Trigonal BaCrO3 from first principles

BaCrO3 was built from BaVO3 (P-3m1) by replacing V by Cr.

r2SCAN: meta-GGA DFT (our DFT code), gave the structure
PBEsol: plane-wave DFT (our DFT code), relaxed for itself
SevenNet-0: machine-learned potential, relaxed for itself

Computing times, on virtual CPUs of a shared AMD EPYC server
Method | k-points | One run
r2SCAN (our DFT code) | 7×7×3 | 2.6 min on 2 CPUs
r2SCAN (VASP) | 7×7×3 | not given
PBEsol (our DFT code) | 7×7×3 | 2.5 min on 1 CPU
OFR2 (VASP) | 7×7×3 | not given
r2SCAN (our DFT code, second run) | 7×7×3 | 88 s on 2 CPUs
SevenNet-0 | n/a | under 1 s on 1 CPU
One run is the wall time to compute the 25-atom cell from scratch, at fixed geometry with those k-points, plus any analysis of its bands, orbitals and charges, which differs between methods.

r2SCAN tends to overstate a metal's moments. r2SCAN often misses the gap of magnetic compounds like this one. The density of states is a broadened average over interpolated bands, and can be 20% or more from the value at the Fermi level itself. Bulk BaCrO3 was computed with parallel spins. At its relaxed geometry under PBEsol, the lower of two antiparallel starts ends about 55 meV per magnetic atom lower, so the moment, gap and stability given are not the ground state's.

Trigonal, P-3m1 (No. 164), with a = 5.621 Å, c = 11.478 Å
O 3e (0, 1/2, 0), 6i (0.1491, 0.2982, 0.3955), 6i (0.3336, 0.1668, 0.1966)
Cr 1b (0, 0, 1/2), 2c (0, 0, 0.2830), 2d (2/3, 1/3, 0.0955)
Ba 1a (0, 0, 0), 2d (1/3, 2/3, 0.2034), 2d (2/3, 1/3, 0.4028)

Method | Formation energy (eV/atom) | Spin moment per atom (μB) | Volume per atom (Å³) | Density of states within 0.4 eV of E_F (states/eV per atom)
r2SCAN | −2.619 | 0.40 | 12.56 | 0.45
PBEsol | −2.443 | 0.40 | 12.22 | 0.47
SevenNet-0 | n/a | n/a | 13.43 | n/a

It has no band gap in r2SCAN, and the states at the Fermi level are mainly Cr d and O p. The hybrid HSE06 in our DFT code has no result, as its electronic state failed the program's own checks. PBEsol+DMFT in the program w2dynamics has no result, as it moved more charge than its fixed density allows.

At 0 K, PBEsol finds no imaginary vibration at the zone centre, though SevenNet-0 finds it unstable, with imaginary vibration at the zone centre (down to 70i cm⁻¹).